Relaxed structures: ZrCl4

A uniaxial stress strained ZrCl4 along [010]. Positive strain is tensile. The atoms and the rest of the lattice relaxed, so that the only stress is the imposed one.

ZrCl4 (P2/c), relaxed in PBE+D3(BJ) (VASP):
{"group": "P2/c", "cell": {"a": 6.325, "b": 7.407, "c": 6.208, "beta": 108.67}, "sites": [["Cl", "4g", 0.2298, 0.1084, 0.9961], ["Cl", "4g", 0.2565, 0.366, 0.4832], ["Zr", "2e", 0, 0.1665, 0.25]]}

ZrCl4 (P2/c), -1.5% uniaxial strain along [010], relaxed in PBE+D3(BJ) (VASP):
{"group": "P2/c", "cell": {"a": 6.359, "b": 7.296, "c": 6.232, "beta": 109.05}, "sites": [["Cl", "4g", 0.2288, 0.1105, 0.9975], ["Cl", "4g", 0.2569, 0.3692, 0.484], ["Zr", "2e", 0, 0.1674, 0.25]]}

ZrCl4 (P2/c), -3% uniaxial strain along [010], relaxed in PBE+D3(BJ) (VASP):
{"group": "P2/c", "cell": {"a": 6.402, "b": 7.185, "c": 6.257, "beta": 109.62}, "sites": [["Cl", "4g", 0.2278, 0.1125, 0.9998], ["Cl", "4g", 0.2574, 0.3723, 0.4857], ["Zr", "2e", 0, 0.1684, 0.25]]}

ZrCl4 (P2/c), -4.5% uniaxial strain along [010], relaxed in PBE+D3(BJ) (VASP):
{"group": "P2/c", "cell": {"a": 6.446, "b": 7.074, "c": 6.284, "beta": 110.11}, "sites": [["Cl", "4g", 0.2267, 0.1146, 0.0017], ["Cl", "4g", 0.2581, 0.3751, 0.4869], ["Zr", "2e", 0, 0.1691, 0.25]]}

ZrCl4 (P2/c), -4.5% uniaxial strain along [010], other dimensions held, relaxed in PBE+D3(BJ) (VASP):
{"group": "P2/c", "cell": {"a": 6.325, "b": 7.074, "c": 6.208, "beta": 108.66}, "sites": [["Cl", "4g", 0.2303, 0.1141, 0.9955], ["Cl", "4g", 0.2587, 0.3757, 0.4861], ["Zr", "2e", 0, 0.1705, 0.25]]}
